Relaxed structures: MgCdZn2Te4

In MgCdZn2Te4, every Mg atom was replaced by Be or Ca. Each began in the structure of MgCdZn2Te4, and the atoms and the lattice relaxed within its symmetry.

MgCdZn2Te4 (R3m), relaxed in r2SCAN+D3(BJ)-ATM (our DFT code):
{"group": "R3m", "cell": {"a": 4.432, "c": 43.788}, "sites": [["Cd", "3a", 0, 0, 0.3741], ["Mg", "3a", 0, 0, 0.8748], ["Te", "3a", 0, 0, 0.0656], ["Te", "3a", 0, 0, 0.3099], ["Te", "3a", 0, 0, 0.5643], ["Te", "3a", 0, 0, 0.8111], ["Zn", "3a", 0, 0, 0.1257], ["Zn", "3a", 0, 0, 0.6246]]}

MgCdZn2Te4 (R3m), relaxed in r2SCAN-L (VASP):
{"group": "R3m", "cell": {"a": 4.458, "c": 44.029}, "sites": [["Cd", "3a", 0, 0, 0.6259], ["Mg", "3a", 0, 0, 0.1251], ["Te", "3a", 0, 0, 0.1884], ["Te", "3a", 0, 0, 0.4362], ["Te", "3a", 0, 0, 0.6904], ["Te", "3a", 0, 0, 0.9341], ["Zn", "3a", 0, 0, 0.3759], ["Zn", "3a", 0, 0, 0.874]]}

MgCdZn2Te4 (R3m), relaxed in LDA (CP2K):
{"group": "R3m", "cell": {"a": 4.393, "c": 43.393}, "sites": [["Cd", "3a", 0, 0, 0.626], ["Mg", "3a", 0, 0, 0.1254], ["Te", "3a", 0, 0, 0.1895], ["Te", "3a", 0, 0, 0.4351], ["Te", "3a", 0, 0, 0.69], ["Te", "3a", 0, 0, 0.9346], ["Zn", "3a", 0, 0, 0.3748], ["Zn", "3a", 0, 0, 0.8746]]}

BeCdZn2Te4 (R3m), relaxed in PBEsol (our DFT code):
{"group": "R3m", "cell": {"a": 4.274, "c": 42.341}, "sites": [["Be", "3a", 0, 0, 0.1252], ["Cd", "3a", 0, 0, 0.6266], ["Te", "3a", 0, 0, 0.1824], ["Te", "3a", 0, 0, 0.442], ["Te", "3a", 0, 0, 0.6922], ["Te", "3a", 0, 0, 0.9316], ["Zn", "3a", 0, 0, 0.38], ["Zn", "3a", 0, 0, 0.87]]}

CaCdZn2Te4 (R3m), relaxed in PBEsol (our DFT code):
{"group": "R3m", "cell": {"a": 4.457, "c": 45.619}, "sites": [["Ca", "3a", 0, 0, 0.1268], ["Cd", "3a", 0, 0, 0.626], ["Te", "3a", 0, 0, 0.1945], ["Te", "3a", 0, 0, 0.4287], ["Te", "3a", 0, 0, 0.6873], ["Te", "3a", 0, 0, 0.9365], ["Zn", "3a", 0, 0, 0.371], ["Zn", "3a", 0, 0, 0.8791]]}

CaCdZn2Te4 (R3m), relaxed in r2SCAN+D3(BJ)-ATM (our DFT code):
{"group": "R3m", "cell": {"a": 4.482, "c": 45.762}, "sites": [["Ca", "3a", 0, 0, 0.8732], ["Cd", "3a", 0, 0, 0.374], ["Te", "3a", 0, 0, 0.0636], ["Te", "3a", 0, 0, 0.3125], ["Te", "3a", 0, 0, 0.5711], ["Te", "3a", 0, 0, 0.8057], ["Zn", "3a", 0, 0, 0.121], ["Zn", "3a", 0, 0, 0.6288]]}

CaCdZn2Te4 (R3m), relaxed in r2SCAN-L (VASP):
{"group": "R3m", "cell": {"a": 4.508, "c": 45.851}, "sites": [["Ca", "3a", 0, 0, 0.1266], ["Cd", "3a", 0, 0, 0.626], ["Te", "3a", 0, 0, 0.194], ["Te", "3a", 0, 0, 0.4294], ["Te", "3a", 0, 0, 0.6878], ["Te", "3a", 0, 0, 0.9362], ["Zn", "3a", 0, 0, 0.3714], ["Zn", "3a", 0, 0, 0.8786]]}

CaCdZn2Te4 (R3m), relaxed in LDA (CP2K):
{"group": "R3m", "cell": {"a": 4.424, "c": 45.237}, "sites": [["Ca", "3a", 0, 0, 0.8731], ["Cd", "3a", 0, 0, 0.374], ["Te", "3a", 0, 0, 0.0637], ["Te", "3a", 0, 0, 0.3124], ["Te", "3a", 0, 0, 0.571], ["Te", "3a", 0, 0, 0.8057], ["Zn", "3a", 0, 0, 0.1212], ["Zn", "3a", 0, 0, 0.6289]]}
